Relaxed structures: BaSrCa2O2Te2

Biaxial strain was applied to BaSrCa2O2Te2 in the (0001) plane. Positive strain is tensile. The atoms and the rest of the lattice relaxed, so that the only stress is the imposed one.

BaSrCa2O2Te2 (P3m1), relaxed in r2SCAN:
{"group": "P3m1", "cell": {"a": 4.439, "c": 13.888}, "sites": [["Ba", "1a", 0, 0, 0.994], ["Ca", "1c", "2/3", "1/3", 0.2879], ["Ca", "1c", "2/3", "1/3", 0.7759], ["O", "1c", "2/3", "1/3", 0.4401], ["O", "1c", "2/3", "1/3", 0.9286], ["Sr", "1b", "1/3", "2/3", 0.4973], ["Te", "1a", 0, 0, 0.6642], ["Te", "1b", "1/3", "2/3", 0.1763]]}

BaSrCa2O2Te2 (P3m1), relaxed in r2SCAN+D4:
{"group": "P3m1", "cell": {"a": 4.422, "c": 13.851}, "sites": [["Ba", "1a", 0, 0, 0.994], ["Ca", "1c", "2/3", "1/3", 0.288], ["Ca", "1c", "2/3", "1/3", 0.7759], ["O", "1c", "2/3", "1/3", 0.4404], ["O", "1c", "2/3", "1/3", 0.9288], ["Sr", "1b", "1/3", "2/3", 0.4973], ["Te", "1a", 0, 0, 0.6638], ["Te", "1b", "1/3", "2/3", 0.1761]]}

BaSrCa2O2Te2 (P3m1), +1.2% biaxial strain in the (0001) plane, relaxed in r2SCAN:
{"group": "P3m1", "cell": {"a": 4.492, "c": 13.721}, "sites": [["Ba", "1a", 0, 0, 0.9933], ["Ca", "1c", "2/3", "1/3", 0.2871], ["Ca", "1c", "2/3", "1/3", 0.7751], ["O", "1c", "2/3", "1/3", 0.4407], ["O", "1c", "2/3", "1/3", 0.9293], ["Sr", "1b", "1/3", "2/3", 0.4968], ["Te", "1a", 0, 0, 0.6649], ["Te", "1b", "1/3", "2/3", 0.1771]]}

BaSrCa2O2Te2 (P3m1), +1.2% biaxial strain in the (0001) plane, relaxed in PBEsol:
{"group": "P3m1", "cell": {"a": 4.415, "c": 13.665}, "sites": [["Ba", "1a", 0, 0, 0.9941], ["Ca", "1c", "2/3", "1/3", 0.2874], ["Ca", "1c", "2/3", "1/3", 0.7759], ["O", "1c", "2/3", "1/3", 0.4411], ["O", "1c", "2/3", "1/3", 0.9301], ["Sr", "1b", "1/3", "2/3", 0.4974], ["Te", "1a", 0, 0, 0.6634], ["Te", "1b", "1/3", "2/3", 0.175]]}

BaSrCa2O2Te2 (P3m1), +1.2% biaxial strain in the (0001) plane, relaxed in r2SCAN+D4:
{"group": "P3m1", "cell": {"a": 4.476, "c": 13.681}, "sites": [["Ba", "1a", 0, 0, 0.9933], ["Ca", "1c", "2/3", "1/3", 0.2872], ["Ca", "1c", "2/3", "1/3", 0.7751], ["O", "1c", "2/3", "1/3", 0.441], ["O", "1c", "2/3", "1/3", 0.9295], ["Sr", "1b", "1/3", "2/3", 0.4968], ["Te", "1a", 0, 0, 0.6645], ["Te", "1b", "1/3", "2/3", 0.1769]]}

BaSrCa2O2Te2 (P3m1), +2.4% biaxial strain in the (0001) plane, relaxed in r2SCAN:
{"group": "P3m1", "cell": {"a": 4.546, "c": 13.546}, "sites": [["Ba", "1a", 0, 0, 0.9926], ["Ca", "1c", "2/3", "1/3", 0.2863], ["Ca", "1c", "2/3", "1/3", 0.7742], ["O", "1c", "2/3", "1/3", 0.4414], ["O", "1c", "2/3", "1/3", 0.9299], ["Sr", "1b", "1/3", "2/3", 0.4963], ["Te", "1a", 0, 0, 0.6657], ["Te", "1b", "1/3", "2/3", 0.178]]}

BaSrCa2O2Te2 (P3m1), +2.4% biaxial strain in the (0001) plane, relaxed in PBEsol:
{"group": "P3m1", "cell": {"a": 4.467, "c": 13.491}, "sites": [["Ba", "1a", 0, 0, 0.9934], ["Ca", "1c", "2/3", "1/3", 0.2866], ["Ca", "1c", "2/3", "1/3", 0.775], ["O", "1c", "2/3", "1/3", 0.4418], ["O", "1c", "2/3", "1/3", 0.9308], ["Sr", "1b", "1/3", "2/3", 0.4969], ["Te", "1a", 0, 0, 0.6641], ["Te", "1b", "1/3", "2/3", 0.1758]]}

BaSrCa2O2Te2 (P3m1), +2.4% biaxial strain in the (0001) plane, relaxed in r2SCAN+D4:
{"group": "P3m1", "cell": {"a": 4.529, "c": 13.505}, "sites": [["Ba", "1a", 0, 0, 0.9926], ["Ca", "1c", "2/3", "1/3", 0.2863], ["Ca", "1c", "2/3", "1/3", 0.7741], ["O", "1c", "2/3", "1/3", 0.4417], ["O", "1c", "2/3", "1/3", 0.9302], ["Sr", "1b", "1/3", "2/3", 0.4963], ["Te", "1a", 0, 0, 0.6653], ["Te", "1b", "1/3", "2/3", 0.1778]]}

BaSrCa2O2Te2 (P3m1), +3.6% biaxial strain in the (0001) plane, relaxed in r2SCAN:
{"group": "P3m1", "cell": {"a": 4.599, "c": 13.364}, "sites": [["Ba", "1a", 0, 0, 0.9918], ["Ca", "1c", "2/3", "1/3", 0.2854], ["Ca", "1c", "2/3", "1/3", 0.773], ["O", "1c", "2/3", "1/3", 0.4421], ["O", "1c", "2/3", "1/3", 0.9305], ["Sr", "1b", "1/3", "2/3", 0.4957], ["Te", "1a", 0, 0, 0.6666], ["Te", "1b", "1/3", "2/3", 0.1791]]}

BaSrCa2O2Te2 (P3m1), +3.6% biaxial strain in the (0001) plane, relaxed in PBEsol:
{"group": "P3m1", "cell": {"a": 4.519, "c": 13.309}, "sites": [["Ba", "1a", 0, 0, 0.9927], ["Ca", "1c", "2/3", "1/3", 0.2857], ["Ca", "1c", "2/3", "1/3", 0.7739], ["O", "1c", "2/3", "1/3", 0.4425], ["O", "1c", "2/3", "1/3", 0.9314], ["Sr", "1b", "1/3", "2/3", 0.4964], ["Te", "1a", 0, 0, 0.6649], ["Te", "1b", "1/3", "2/3", 0.1767]]}

BaSrCa2O2Te2 (P3m1), +3.6% biaxial strain in the (0001) plane, relaxed in r2SCAN+D4:
{"group": "P3m1", "cell": {"a": 4.582, "c": 13.32}, "sites": [["Ba", "1a", 0, 0, 0.9918], ["Ca", "1c", "2/3", "1/3", 0.2854], ["Ca", "1c", "2/3", "1/3", 0.773], ["O", "1c", "2/3", "1/3", 0.4425], ["O", "1c", "2/3", "1/3", 0.9308], ["Sr", "1b", "1/3", "2/3", 0.4957], ["Te", "1a", 0, 0, 0.6662], ["Te", "1b", "1/3", "2/3", 0.1789]]}

BaSrCa2O2Te2 (P3m1), +3.6% biaxial strain in the (0001) plane, other dimensions held, relaxed in r2SCAN:
{"group": "P3m1", "cell": {"a": 4.599, "c": 13.888}, "sites": [["Ba", "1a", 0, 0, 0.9928], ["Ca", "1c", "2/3", "1/3", 0.2867], ["Ca", "1c", "2/3", "1/3", 0.7752], ["O", "1c", "2/3", "1/3", 0.439], ["O", "1c", "2/3", "1/3", 0.9281], ["Sr", "1b", "1/3", "2/3", 0.4965], ["Te", "1a", 0, 0, 0.6672], ["Te", "1b", "1/3", "2/3", 0.1788]]}

BaSrCa2O2Te2 (P3m1), +3.6% biaxial strain in the (0001) plane, other dimensions held, relaxed in PBEsol:
{"group": "P3m1", "cell": {"a": 4.519, "c": 13.833}, "sites": [["Ba", "1a", 0, 0, 0.9937], ["Ca", "1c", "2/3", "1/3", 0.287], ["Ca", "1c", "2/3", "1/3", 0.7761], ["O", "1c", "2/3", "1/3", 0.4393], ["O", "1c", "2/3", "1/3", 0.9289], ["Sr", "1b", "1/3", "2/3", 0.4972], ["Te", "1a", 0, 0, 0.6655], ["Te", "1b", "1/3", "2/3", 0.1765]]}
